Relaxed structures: K2SO3

In K2SO3, a fraction x of the S atoms was replaced by Se. Every composition used one cell of 12 atoms with 2 of these sites, and the atoms and the lattice relaxed.

K2SO3 (P-3m1), relaxed in OFR2 (VASP):
{"group": "P-3m1", "cell": {"a": 5.915, "c": 6.881}, "sites": [["K", "1a", 0, 0, 0], ["K", "1b", 0, 0, 0.5], ["K", "2d", "1/3", "2/3", 0.1704], ["O", "6i", 0.1957, 0.3915, 0.7679], ["S", "2d", "1/3", "2/3", 0.6767]]}

K2SO3 (P-3m1), relaxed in r2SCAN+D3(BJ) (our DFT code):
{"group": "P-3m1", "cell": {"a": 5.914, "c": 6.87}, "sites": [["K", "1a", 0, 0, 0], ["K", "1b", 0, 0, 0.5], ["K", "2d", "1/3", "2/3", 0.1726], ["O", "6i", 0.1968, 0.3936, 0.7671], ["S", "2d", "1/3", "2/3", 0.6772]]}

K2SO3 (P-3m1), relaxed in LDA (SIESTA):
{"group": "P-3m1", "cell": {"a": 5.796, "c": 6.735}, "sites": [["K", "1a", 0, 0, 0], ["K", "1b", 0, 0, 0.5], ["K", "2d", "1/3", "2/3", 0.1706], ["O", "6i", 0.193, 0.386, 0.7673], ["S", "2d", "1/3", "2/3", 0.6734]]}

K4SeSO6 (P3m1), relaxed in PBEsol (our DFT code):
{"group": "P3m1", "cell": {"a": 6.044, "c": 6.962}, "sites": [["K", "1a", 0, 0, 0.0088], ["K", "1a", 0, 0, 0.5016], ["K", "1b", "1/3", "2/3", 0.1469], ["K", "1c", "2/3", "1/3", 0.8311], ["O", "3d", 0.1871, 0.3742, 0.7723], ["O", "3d", 0.3971, 0.1985, 0.2351], ["S", "1c", "2/3", "1/3", 0.3236], ["Se", "1b", "1/3", "2/3", 0.6659]]}

K4SeSO6 (P3m1), relaxed in OFR2 (VASP):
{"group": "P3m1", "cell": {"a": 6.021, "c": 6.901}, "sites": [["K", "1a", 0, 0, 0.0099], ["K", "1a", 0, 0, 0.5003], ["K", "1b", "1/3", "2/3", 0.1459], ["K", "1c", "2/3", "1/3", 0.8352], ["O", "3d", 0.1861, 0.3721, 0.7718], ["O", "3d", 0.3958, 0.1979, 0.2351], ["S", "1c", "2/3", "1/3", 0.3257], ["Se", "1b", "1/3", "2/3", 0.6626]]}

K4SeSO6 (P3m1), relaxed in r2SCAN+D3(BJ) (our DFT code):
{"group": "P3m1", "cell": {"a": 6.012, "c": 6.892}, "sites": [["K", "1a", 0, 0, 0.009], ["K", "1a", 0, 0, 0.5004], ["K", "1b", "1/3", "2/3", 0.1472], ["K", "1c", "2/3", "1/3", 0.8333], ["O", "3d", 0.1876, 0.3753, 0.7708], ["O", "3d", 0.3976, 0.1988, 0.2363], ["S", "1c", "2/3", "1/3", 0.3255], ["Se", "1b", "1/3", "2/3", 0.6631]]}

K4SeSO6 (P3m1), relaxed in LDA (SIESTA):
{"group": "P3m1", "cell": {"a": 5.91, "c": 6.733}, "sites": [["K", "1a", 0, 0, 0.0109], ["K", "1a", 0, 0, 0.4998], ["K", "1b", "1/3", "2/3", 0.1384], ["K", "1c", "2/3", "1/3", 0.8344], ["O", "3d", 0.1824, 0.3648, 0.7728], ["O", "3d", 0.3907, 0.1954, 0.2371], ["S", "1c", "2/3", "1/3", 0.3304], ["Se", "1b", "1/3", "2/3", 0.6564]]}

K2SeO3 (P-3m1), unstable to distortion according to a learned potential, relaxed in PBEsol (our DFT code):
{"group": "P-3m1", "cell": {"a": 6.147, "c": 6.986}, "sites": [["K", "1a", 0, 0, 0], ["K", "1b", 0, 0, 0.5], ["K", "2d", "1/3", "2/3", 0.1425], ["O", "6i", 0.1891, 0.3783, 0.7689], ["Se", "2d", "1/3", "2/3", 0.6638]]}

K2SeO3 (P-3m1), unstable to distortion according to a learned potential, relaxed in OFR2 (VASP):
{"group": "P-3m1", "cell": {"a": 6.124, "c": 6.933}, "sites": [["K", "1a", 0, 0, 0], ["K", "1b", 0, 0, 0.5], ["K", "2d", "1/3", "2/3", 0.1423], ["O", "6i", 0.1881, 0.3762, 0.7686], ["Se", "2d", "1/3", "2/3", 0.6607]]}

K2SeO3 (P-3m1), unstable to distortion according to a learned potential, relaxed in r2SCAN+D3(BJ) (our DFT code):
{"group": "P-3m1", "cell": {"a": 6.109, "c": 6.923}, "sites": [["K", "1a", 0, 0, 0], ["K", "1b", 0, 0, 0.5], ["K", "2d", "1/3", "2/3", 0.1434], ["O", "6i", 0.1895, 0.3791, 0.7674], ["Se", "2d", "1/3", "2/3", 0.661]]}

K2SeO3 (P-3m1), unstable to distortion according to a learned potential, relaxed in LDA (SIESTA):
{"group": "P-3m1", "cell": {"a": 6.025, "c": 6.749}, "sites": [["K", "1a", 0, 0, 0], ["K", "1b", 0, 0, 0.5], ["K", "2d", "1/3", "2/3", 0.1349], ["O", "6i", 0.1846, 0.3692, 0.7684], ["Se", "2d", "1/3", "2/3", 0.6535]]}
